Relaxed structures: IrAg2CuAl4

In IrAg2CuAl4, every Ir atom was replaced by Ni or Pt. Each began in the structure of IrAg2CuAl4, and the atoms and the lattice relaxed within its symmetry.

IrAg2CuAl4 (P3m1), relaxed in r2SCAN-L (VASP):
{"group": "P3m1", "cell": {"a": 4.232, "c": 8.19}, "sites": [["Ag", "1b", "1/3", "2/3", 0.5639], ["Ag", "1c", "2/3", "1/3", 0.0945], ["Al", "1a", 0, 0, 0.252], ["Al", "1a", 0, 0, 0.7396], ["Al", "1b", "1/3", "2/3", 0.9147], ["Al", "1c", "2/3", "1/3", 0.4333], ["Cu", "1b", "1/3", "2/3", 0.2464], ["Ir", "1c", "2/3", "1/3", 0.7557]]}

NiAg2CuAl4 (P3m1), relaxed in PBEsol (GPAW):
{"group": "P3m1", "cell": {"a": 4.199, "c": 7.795}, "sites": [["Ag", "1b", "1/3", "2/3", 0.5836], ["Ag", "1c", "2/3", "1/3", 0.0869], ["Al", "1a", 0, 0, 0.2282], ["Al", "1a", 0, 0, 0.7329], ["Al", "1b", "1/3", "2/3", 0.9211], ["Al", "1c", "2/3", "1/3", 0.4366], ["Cu", "1b", "1/3", "2/3", 0.2548], ["Ni", "1c", "2/3", "1/3", 0.7559]]}

NiAg2CuAl4 (P3m1), relaxed in r2SCAN-L (VASP):
{"group": "P3m1", "cell": {"a": 4.195, "c": 7.946}, "sites": [["Ag", "1b", "1/3", "2/3", 0.5785], ["Ag", "1c", "2/3", "1/3", 0.0815], ["Al", "1a", 0, 0, 0.2459], ["Al", "1a", 0, 0, 0.7432], ["Al", "1b", "1/3", "2/3", 0.9145], ["Al", "1c", "2/3", "1/3", 0.4317], ["Cu", "1b", "1/3", "2/3", 0.2515], ["Ni", "1c", "2/3", "1/3", 0.7532]]}

PtAg2CuAl4 (P3m1), relaxed in PBEsol (GPAW):
{"group": "P3m1", "cell": {"a": 4.261, "c": 8.004}, "sites": [["Ag", "1b", "1/3", "2/3", 0.5698], ["Ag", "1c", "2/3", "1/3", 0.0992], ["Al", "1a", 0, 0, 0.237], ["Al", "1a", 0, 0, 0.7288], ["Al", "1b", "1/3", "2/3", 0.9244], ["Al", "1c", "2/3", "1/3", 0.4316], ["Cu", "1b", "1/3", "2/3", 0.2497], ["Pt", "1c", "2/3", "1/3", 0.7595]]}

PtAg2CuAl4 (P3m1), relaxed in r2SCAN-L (VASP):
{"group": "P3m1", "cell": {"a": 4.272, "c": 8.124}, "sites": [["Ag", "1b", "1/3", "2/3", 0.5648], ["Ag", "1c", "2/3", "1/3", 0.0952], ["Al", "1a", 0, 0, 0.2532], ["Al", "1a", 0, 0, 0.7389], ["Al", "1b", "1/3", "2/3", 0.9191], ["Al", "1c", "2/3", "1/3", 0.4272], ["Cu", "1b", "1/3", "2/3", 0.2454], ["Pt", "1c", "2/3", "1/3", 0.7562]]}
